Crystal record: NbMoN2 (P-3m1)

The starting structure is that of MoN (P6_3/mmc), with half of the Mo replaced by Nb in one ordered arrangement.

Method
The DFT code relaxed the cell in PBE, with the DFT code's soft PAW datasets, plane waves to 420 eV, Gaussian smearing of 0.1 eV. A copy was also relaxed with the machine-learned potential PET-MAD-S 1.6 and r2SCAN.

Computing times, on virtual CPUs of a shared Intel Xeon (Granite Rapids) server
Method | k-points | One run
PBE | 14×14×6 | 15 s on 1 CPU
r2SCAN | 14×14×6 | 14 s on 1 CPU
PET-MAD-S 1.6 | n/a | under 1 s on 1 CPU
One run is the wall time to compute the 4-atom cell from scratch, at fixed geometry with those k-points, plus any analysis of its bands, orbitals and charges, which differs between methods.

A machine-learned potential finds that this structure, once disturbed, distorts and gains at least 6 meV per atom. The density of states is a broadened average over interpolated bands, and can be 20% or more from the value at the Fermi level itself.

Structure
data_NbMoN2
_symmetry_space_group_name_H-M 'P-3m1'
_symmetry_Int_Tables_number 164
_cell_length_a 2.898
_cell_length_b 2.898
_cell_length_c 5.761
_cell_angle_alpha 90
_cell_angle_beta 90
_cell_angle_gamma 120
loop_
_atom_site_label
_atom_site_fract_x
_atom_site_fract_y
_atom_site_fract_z
N1 0.6667 0.3333 0.2549
Nb1 0 0 0
Mo1 0 0 0.5

Properties
Formation energy (eV/atom): PBE gives −0.690, PET-MAD-S 1.6 gives −0.835, r2SCAN gives −0.812
Volume per atom (Å³): PBE gives 10.47, PET-MAD-S 1.6 gives 10.42, r2SCAN gives 10.38
Bulk modulus (GPa): PBE gives 327, PET-MAD-S 1.6 gives 300
Density of states at E_F (states/eV per atom): PBE gives 0.41, r2SCAN gives 0.40
Shear modulus (GPa): PBE gives 207, PET-MAD-S 1.6 gives 193
Debye temperature from elasticity (K): PBE gives 740, PET-MAD-S 1.6 gives 715

It has no band gap in PBE, and the states at the Fermi level are mainly Mo d and Nb d.

Stability
At 0 K, PBE finds no imaginary vibration at the zone centre, though PET-MAD-S 1.6 finds it unstable, with imaginary vibration in a supercell of 16 atoms (down to 200i cm⁻¹).